Relaxed structures: Cs2AgNbSe4

In Cs2AgNbSe4, a fraction x of the Nb atoms was replaced by Ta. Every composition used one cell of 16 atoms with 2 of these sites, and the atoms and the lattice relaxed.

Cs2AgNbSe4 (Fddd), relaxed in PBEsol (our DFT code):
{"group": "Fddd", "origin": 2, "cell": {"a": 6.017, "b": 14.454, "c": 25.019}, "sites": [["Ag", "8b", 0.125, 0.125, 0.625], ["Cs", "16g", 0.125, 0.125, 0.3055], ["Nb", "8a", 0.125, 0.125, 0.125], ["Se", "32h", 0.0987, 0.2763, 0.4314]]}

Cs2AgNbSe4 (Fddd), relaxed in N12 (VASP):
{"group": "Fddd", "origin": 2, "cell": {"a": 6.047, "b": 14.793, "c": 25.685}, "sites": [["Ag", "8b", 0.125, 0.125, 0.625], ["Cs", "16g", 0.125, 0.125, 0.3042], ["Nb", "8a", 0.125, 0.125, 0.125], ["Se", "32h", 0.0957, 0.2787, 0.4298]]}

Cs2AgNbSe4 (Fddd), relaxed in HSE06 (our DFT code):
{"group": "Fddd", "origin": 2, "cell": {"a": 6.168, "b": 14.891, "c": 25.794}, "sites": [["Ag", "8b", 0.125, 0.125, 0.625], ["Cs", "16g", 0.125, 0.125, 0.3044], ["Nb", "8a", 0.125, 0.125, 0.125], ["Se", "32h", 0.0921, 0.2791, 0.4296]]}

Cs2AgNbSe4 (Fddd), relaxed in rev-vdW-DF2 (CP2K):
{"group": "Fddd", "origin": 2, "cell": {"a": 6.157, "b": 14.6, "c": 25.355}, "sites": [["Ag", "8b", 0.125, 0.125, 0.625], ["Cs", "16g", 0.125, 0.125, 0.3058], ["Nb", "8a", 0.125, 0.125, 0.125], ["Se", "32h", 0.0961, 0.2762, 0.4318]]}

Cs4Ag2TaNbSe8 (F222), relaxed in N12 (VASP):
{"group": "F222", "cell": {"a": 6.056, "b": 14.8, "c": 25.712}, "sites": [["Ag", "4b", 0, 0, 0.5], ["Ag", "4d", 0.25, 0.25, 0.75], ["Cs", "8g", 0, 0, 0.1791], ["Cs", "8h", 0.25, 0.25, 0.0708], ["Nb", "4a", 0, 0, 0], ["Se", "16k", 0.0307, 0.154, 0.3047], ["Se", "16k", 0.2205, 0.0962, 0.9453], ["Ta", "4c", 0.25, 0.25, 0.25]]}

Cs4Ag2TaNbSe8 (F222), relaxed in r2SCAN (our DFT code):
{"group": "F222", "cell": {"a": 6.146, "b": 14.726, "c": 25.609}, "sites": [["Ag", "4b", 0, 0, 0.5], ["Ag", "4d", 0.25, 0.25, 0.75], ["Cs", "8g", 0, 0, 0.18], ["Cs", "8h", 0.25, 0.25, 0.0699], ["Nb", "4a", 0, 0, 0], ["Se", "16k", 0.0315, 0.1531, 0.3052], ["Se", "16k", 0.2199, 0.0971, 0.9448], ["Ta", "4c", 0.25, 0.25, 0.25]]}

Cs4Ag2TaNbSe8 (F222), relaxed in HSE06 (our DFT code):
{"group": "F222", "cell": {"a": 6.18, "b": 14.889, "c": 25.808}, "sites": [["Ag", "4b", 0, 0, 0.5], ["Ag", "4d", 0.25, 0.25, 0.75], ["Cs", "8g", 0, 0, 0.1793], ["Cs", "8h", 0.25, 0.25, 0.0705], ["Nb", "4a", 0, 0, 0], ["Se", "16k", 0.0336, 0.1542, 0.3046], ["Se", "16k", 0.2169, 0.0958, 0.9455], ["Ta", "4c", 0.25, 0.25, 0.25]]}

Cs4Ag2TaNbSe8 (F222), relaxed in rev-vdW-DF2 (CP2K):
{"group": "F222", "cell": {"a": 6.164, "b": 14.593, "c": 25.359}, "sites": [["Ag", "4b", 0, 0, 0.5], ["Ag", "4d", 0.25, 0.25, 0.75], ["Cs", "8g", 0, 0, 0.1809], ["Cs", "8h", 0.25, 0.25, 0.0691], ["Nb", "4a", 0, 0, 0], ["Se", "16k", 0.031, 0.1516, 0.3066], ["Se", "16k", 0.221, 0.0988, 0.9433], ["Ta", "4c", 0.25, 0.25, 0.25]]}

Cs2AgTaSe4 (Fddd), relaxed in r2SCAN (our DFT code):
{"group": "Fddd", "origin": 2, "cell": {"a": 6.156, "b": 14.72, "c": 25.614}, "sites": [["Ag", "8b", 0.125, 0.125, 0.625], ["Cs", "16g", 0.125, 0.125, 0.3051], ["Se", "32h", 0.0934, 0.2781, 0.4302], ["Ta", "8a", 0.125, 0.125, 0.125]]}

Cs2AgTaSe4 (Fddd), relaxed in HSE06 (our DFT code):
{"group": "Fddd", "origin": 2, "cell": {"a": 6.193, "b": 14.887, "c": 25.817}, "sites": [["Ag", "8b", 0.125, 0.125, 0.625], ["Cs", "16g", 0.125, 0.125, 0.3044], ["Se", "32h", 0.0913, 0.2792, 0.4296], ["Ta", "8a", 0.125, 0.125, 0.125]]}
